Relaxed structures: PbBiVO5

One point defect at a time was put into PbBiVO5: Bi-on-V antisite; Bi vacancy. The perfect cell has 32 atoms. Its lattice was held, and the atoms relaxed.

PbBiVO5 (P-1), relaxed in r2SCAN:
{"group": "P-1", "cell": {"a": 5.776, "b": 7.151, "c": 7.211, "alpha": 106.4, "beta": 111.64, "gamma": 98.21}, "sites": [["Bi", "2i", 0.4129, 0.7442, 0.9656], ["O", "2i", 0.0446, 0.398, 0.1979], ["O", "2i", 0.0797, 0.2418, 0.6627], ["O", "2i", 0.2588, 0.9979, 0.9733], ["O", "2i", 0.3514, 0.6862, 0.6194], ["O", "2i", 0.3676, 0.7904, 0.286], ["Pb", "2i", 0.1754, 0.1116, 0.3151], ["V", "2i", 0.166, 0.6533, 0.3572]]}

PbBiVO5 (P-1), relaxed in r2SCAN+rVV10:
{"group": "P-1", "cell": {"a": 5.632, "b": 7.078, "c": 7.179, "alpha": 107.93, "beta": 111.8, "gamma": 96.35}, "sites": [["Bi", "2i", 0.4271, 0.7427, 0.9693], ["O", "2i", 0.0513, 0.3956, 0.1798], ["O", "2i", 0.1059, 0.2462, 0.6927], ["O", "2i", 0.2593, 0.0014, 0.9837], ["O", "2i", 0.3268, 0.6874, 0.6099], ["O", "2i", 0.3728, 0.7952, 0.2863], ["Pb", "2i", 0.1786, 0.1178, 0.3158], ["V", "2i", 0.1565, 0.6527, 0.3422]]}

A neutral Bi-on-V antisite in PbBiVO5 (P-1), 32-atom cell, relaxed in r2SCAN:
32
Lattice="-3.0718 2.4637 -6.2562 4.8072 7.0426 0.0218 3.6735 -4.6636 -6.2268" pbc="T T T"
Pb 5.438 4.827 -10.509
O 4.231 2.333 -10.311
O 2.983 -0.839 -10.062
O 0.42 0.917 -8.497
V 3.295 -1.344 -8.448
V 2.417 5.741 -8.416
Pb 2.675 2.407 -8.167
O 3.825 4.849 -8.168
O 2.082 -2.534 -8.088
O 1.096 4.67 -8.071
O 3.32 0.003 -7.362
O 2.422 7.142 -7.412
Bi 5.449 0.614 -6.42
Bi -0.316 0.719 -6.351
O 4.31 2.411 -6.446
O -1.513 2.496 -6.378
O 6.911 2.274 -6.1
Bi 5.711 4.054 -6.112
O 1.116 2.436 -6.037
Bi -0.062 4.192 -6.046
O 3.167 -2.469 -5.341
O 2.007 4.838 -5.078
O 4.4 0.478 -4.394
O 3.239 7.366 -4.404
O 1.397 0.208 -4.187
Pb 2.688 2.522 -4.181
Bi 3.013 -0.941 -4.078
V 2.03 6.19 -4.011
O 5.392 3.765 -3.81
O 2.386 5.682 -2.414
O 1.102 2.53 -2.142
Pb -0.09 -0.055 -1.937

A neutral Bi-on-V antisite in PbBiVO5 (P-1), 32-atom cell, relaxed in PBEsol (doubtful: this method may have relaxed the cell to another structure than the given one):
32
Lattice="-3.0096 2.4161 -6.1789 4.7981 7.041 0.0312 3.6829 -4.682 -6.2338" pbc="T T T"
Pb 5.517 4.798 -10.539
O 4.163 2.246 -10.348
O 3.08 -0.945 -10.087
V 3.358 -1.398 -8.44
O 0.502 0.896 -8.374
V 2.651 5.785 -8.295
Pb 2.599 2.352 -8.182
O 1.325 4.701 -8.181
O 2.141 -2.615 -8.109
O 4.028 4.908 -7.888
O 3.31 -0.008 -7.416
O 2.451 7.088 -7.211
Bi 5.356 0.542 -6.326
O 4.264 2.385 -6.28
O -1.482 2.461 -6.269
Bi -0.263 0.665 -6.224
Bi 5.727 4.016 -6.185
O 6.897 2.203 -6.123
O 1.173 2.396 -6.073
Bi -0.016 4.153 -5.995
O 3.314 -2.449 -5.484
O 2.01 4.779 -4.99
O 4.223 0.324 -4.353
O 3.203 7.322 -4.318
O 1.334 0.198 -4.185
Pb 2.713 2.354 -4.198
Bi 2.814 -1.158 -4.041
V 1.97 6.153 -3.956
O 5.909 4.11 -3.711
O 2.295 5.71 -2.331
O 1.163 2.542 -2.056
Pb 4.612 6.928 -1.9

A neutral Bi-on-V antisite in PbBiVO5 (P-1), 32-atom cell, relaxed in r2SCAN+rVV10:
32
Lattice="-2.9573 2.4498 -6.2031 4.7932 7.0724 -0.032 3.5123 -4.5332 -6.1211" pbc="T T T"
O 4.109 2.519 -10.505
Pb 5.366 4.999 -10.407
O 3.043 -0.746 -9.854
O 0.36 1.019 -8.48
V 2.45 5.77 -8.293
V 3.208 -1.263 -8.226
Pb 2.633 2.399 -8.088
O 1.962 -2.459 -7.98
O 1.14 4.664 -8.002
O 3.882 4.917 -7.995
O 2.369 7.156 -7.294
O 3.121 0.069 -7.129
Bi -0.217 0.736 -6.281
Bi 5.411 0.75 -6.31
O -1.447 2.498 -6.278
O 4.183 2.529 -6.286
O 6.783 2.437 -6.095
O 1.173 2.476 -6.081
Bi 5.534 4.2 -6.096
Bi -0.059 4.215 -6.039
O 3.149 -2.366 -5.346
O 2.15 4.883 -5.157
O 3.312 7.41 -4.411
O 4.316 0.622 -4.331
O 1.309 0.318 -4.245
Pb 2.683 2.635 -4.16
Bi 2.931 -0.819 -4.134
V 2.057 6.248 -4.126
O 5.357 3.814 -3.739
O 2.22 5.782 -2.486
Pb -0.087 -0.068 -1.932
O 1.17 2.478 -1.917

A neutral Bi vacancy in PbBiVO5 (P-1), 32-atom cell, spin-polarized, relaxed in r2SCAN:
31
Lattice="-3.0718 2.4637 -6.2562 4.8072 7.0426 0.0218 3.6735 -4.6636 -6.2268" pbc="T T T"
Pb 0.816 -2.17 -10.557
O 4.261 2.242 -10.286
O 3.116 -1.052 -10.159
O 0.511 1.022 -8.69
V 3.64 -1.452 -8.585
V 2.267 5.78 -8.553
O 3.795 5.199 -8.384
Pb 2.514 2.279 -8.224
O 1.216 4.483 -8.129
O 2.668 -2.833 -8.042
O 3.51 -0.058 -7.58
O 1.914 7.155 -7.552
Bi 5.41 0.647 -6.457
O 4.275 2.421 -6.429
O -1.813 2.928 -6.42
O 1.3 2.404 -6.115
Bi 0.059 4.085 -6.103
Bi 5.784 4.136 -6.063
O 6.95 2.302 -6.018
O 2.699 -2.221 -4.865
O 2.145 4.77 -4.914
O 3.803 0.364 -4.467
Pb 2.826 2.551 -4.494
O 3.161 7.405 -4.549
O 4.971 3.637 -4.012
V 2.128 6.256 -3.978
V 2.789 -0.888 -3.763
O 1.223 -0.243 -3.348
O 1.578 2.794 -2.374
O 2.644 6.016 -2.243
Pb 4.72 6.814 -1.601

A neutral Bi vacancy in PbBiVO5 (P-1), 32-atom cell, spin-polarized, relaxed in PBEsol:
31
Lattice="-3.0096 2.4161 -6.1789 4.7981 7.041 0.0312 3.6829 -4.682 -6.2338" pbc="T T T"
Pb 0.888 -2.142 -10.49
O 4.188 2.116 -10.236
O 3.177 -1.065 -10.115
O 0.561 0.923 -8.639
V 3.677 -1.488 -8.542
V 2.38 5.709 -8.481
O 3.905 5.095 -8.283
Pb 2.542 2.205 -8.157
O 1.291 4.429 -8.08
O 2.663 -2.859 -8.039
O 3.542 -0.105 -7.525
O 2.028 7.077 -7.481
Bi 5.422 0.6 -6.37
O 4.293 2.39 -6.394
O -1.755 2.918 -6.348
Bi 0.133 4.066 -6.061
Bi 5.799 4.103 -6.116
O 6.978 2.261 -6.002
O 1.352 2.362 -6.046
O 2.712 -2.203 -4.913
O 2.17 4.762 -4.873
O 3.064 7.43 -4.497
O 3.841 0.355 -4.448
Pb 2.88 2.551 -4.425
O 5.041 3.623 -4.007
V 2.083 6.233 -3.916
V 2.79 -0.899 -3.783
O 1.233 -0.245 -3.359
O 1.604 2.757 -2.315
O 2.634 5.988 -2.204
Pb 4.72 6.784 -1.586

A neutral Bi vacancy in PbBiVO5 (P-1), 32-atom cell, spin-polarized, relaxed in r2SCAN+rVV10:
31
Lattice="-2.9573 2.4498 -6.2031 4.7932 7.0724 -0.032 3.5123 -4.5332 -6.1211" pbc="T T T"
Pb 0.752 -2.029 -10.417
O 4.142 2.395 -10.358
O 3.022 -0.841 -9.986
O 0.516 1.003 -8.629
V 3.473 -1.302 -8.409
V 2.337 5.819 -8.436
O 3.864 5.219 -8.214
Pb 2.497 2.313 -8.144
O 1.259 4.532 -8.051
O 2.458 -2.687 -7.948
O 1.956 7.205 -7.463
O 3.344 0.053 -7.373
Bi 5.369 0.756 -6.352
O -1.71 2.924 -6.399
O 4.184 2.521 -6.327
O 1.271 2.437 -6.056
Bi 0.061 4.144 -6.076
O 6.81 2.458 -6
Bi 5.596 4.293 -6.042
O 2.277 4.805 -4.97
O 2.65 -2.118 -4.901
O 3.245 7.441 -4.586
O 3.804 0.43 -4.385
Pb 2.775 2.591 -4.425
V 2.182 6.296 -4.061
O 4.977 3.697 -3.935
V 2.742 -0.831 -3.763
O 1.167 -0.182 -3.376
O 1.576 2.802 -2.268
O 2.614 6.058 -2.313
Pb 4.681 6.871 -1.68

A neutral Bi vacancy in PbBiVO5 (P-1), 32-atom cell, spin-polarized, relaxed in HSE06:
31
Lattice="-3.3368 2.4657 -6.2898 4.8906 6.8713 0.115 4.0134 -4.8207 -6.3321" pbc="T T T"
Pb 0.985 -2.271 -10.711
O 4.495 1.989 -10.118
V 4.041 -1.767 -8.81
O 0.458 1.064 -8.707
V 2.135 5.662 -8.606
O 3.688 5.332 -8.42
O 3.117 -3.111 -8.177
Pb 2.52 2.098 -8.229
O 1.278 4.247 -8.182
O 3.908 -0.382 -7.819
O 1.55 6.946 -7.579
Bi 5.665 0.448 -6.636
O 4.549 2.199 -6.511
O -2.058 2.88 -6.398
O 1.427 2.28 -6.109
Bi 0.126 3.905 -6.058
O 7.301 1.993 -6.003
Bi 6.175 3.806 -6.007
O 2.835 -2.318 -4.784
O 1.915 4.694 -4.847
Pb 3.015 2.447 -4.582
O 3.693 0.303 -4.501
O 2.961 7.296 -4.484
O 5.113 3.457 -4.068
O -0.633 3.419 -4.015
V 1.981 6.149 -3.85
V 2.861 -0.976 -3.695
O 1.285 -0.46 -3.221
O 1.615 2.64 -2.588
O 2.619 5.881 -2.164
Pb 4.835 6.591 -1.422
